Relaxed structures: In3NAsSb

In In3NAsSb, one As atom in 4 was replaced by Si or Se. All runs used one cell of 24 atoms, in which the atoms and the lattice relaxed.

Si substituting for As in In3NAsSb (P3m1), 1 in 4, relaxed in PBE (VASP):
{"group": "P3m1", "cell": {"a": 8.284, "c": 10.689}, "sites": [["As", "3d", 0.5021, 0.0043, 0.2702], ["In", "1a", 0, 0, 0.032], ["In", "1b", "1/3", "2/3", 0.3646], ["In", "1c", "2/3", "1/3", 0.6185], ["In", "3d", 0.001, 0.5005, 0.0253], ["In", "3d", 0.1675, 0.335, 0.619], ["In", "3d", 0.3232, 0.1616, 0.3691], ["N", "1b", "1/3", "2/3", 0.5707], ["N", "3d", 0.3364, 0.1682, 0.5744], ["Sb", "1c", "2/3", "1/3", 0.8931], ["Sb", "3d", 0.165, 0.3299, 0.8925], ["Si", "1a", 0, 0, 0.2696]]}

Se substituting for As in In3NAsSb (P3m1), 1 in 4, relaxed in PBE (VASP):
{"group": "P3m1", "cell": {"a": 8.369, "c": 10.728}, "sites": [["As", "3d", 0.0042, 0.5021, 0.2698], ["In", "1a", 0, 0, 0.0104], ["In", "1b", "1/3", "2/3", 0.3755], ["In", "1c", "2/3", "1/3", 0.6195], ["In", "3d", 0.1653, 0.3305, 0.6179], ["In", "3d", 0.3442, 0.1721, 0.3729], ["In", "3d", 0.5012, 0.0023, 0.024], ["N", "1b", "1/3", "2/3", 0.5769], ["N", "3d", 0.3257, 0.1628, 0.5737], ["Sb", "1c", "2/3", "1/3", 0.8944], ["Sb", "3d", 0.1699, 0.3398, 0.8942], ["Se", "1a", 0, 0, 0.2655]]}
